Relaxed structures: TbNiSb2

Films of TbNiSb2 with (100) faces were cut to different thicknesses. Each has the bulk's composition, and bare surfaces. The in-plane lattice was held at the bulk's, and all atoms relaxed.

TbNiSb2 (P4/nmm), spin-polarized, relaxed in PBEsol:
{"group": "P4/nmm", "origin": 2, "cell": {"a": 4.296, "c": 9.229}, "sites": [["Ni", "2a", 0.25, 0.75, 0], ["Sb", "2b", 0.25, 0.75, 0.5], ["Sb", "2c", 0.25, 0.25, 0.1454], ["Tb", "2c", 0.25, 0.25, 0.7628]]}

The (100) surface of TbNiSb2 (P4/nmm), 4.3 Å film, spin-polarized, relaxed in PBEsol:
8
Lattice="4.2958 0 0 0 9.229 0 0 0 15.1479" pbc="T T F"
Sb 2.148 8.305 5.96
Sb 0 4.583 6.575
Ni 0 0.118 6.795
Tb 2.148 2.093 6.959
Tb 0 7.136 8.189
Ni 2.148 9.111 8.352
Sb 2.148 4.646 8.572
Sb 0 0.924 9.188

The (100) surface of TbNiSb2 (P4/nmm), 6.4 Å film, spin-polarized, relaxed in PBEsol:
12
Lattice="4.2958 0 0 0 9.229 0 0 0 17.2958" pbc="T T F"
Sb 0 4.482 6.442
Sb 2.148 8.055 6.355
Tb 2.148 2.129 6.489
Ni 0 9.164 6.938
Ni 2.148 0.04 8.648
Sb 0 1.662 8.648
Sb 2.148 4.54 8.648
Tb 0 6.933 8.648
Ni 0 9.164 10.358
Tb 2.148 2.129 10.807
Sb 0 4.482 10.853
Sb 2.148 8.055 10.94

The (100) surface of TbNiSb2 (P4/nmm), 8.6 Å film, spin-polarized, relaxed in PBEsol:
16
Lattice="4.2958 0 0 0 9.229 0 0 0 19.4436" pbc="T T F"
Sb 2.148 8.095 6.191
Sb 0 4.559 6.494
Tb 2.148 2.064 6.633
Ni 0 9.211 6.836
Ni 2.148 0.002 8.476
Sb 2.148 4.552 8.532
Tb 0 7.014 8.484
Sb 0 1.391 8.838
Sb 2.148 7.838 10.605
Sb 0 4.677 10.911
Tb 2.148 2.215 10.96
Ni 0 9.227 10.967
Ni 2.148 0.018 12.607
Tb 0 7.165 12.81
Sb 2.148 4.67 12.95
Sb 0 1.134 13.252
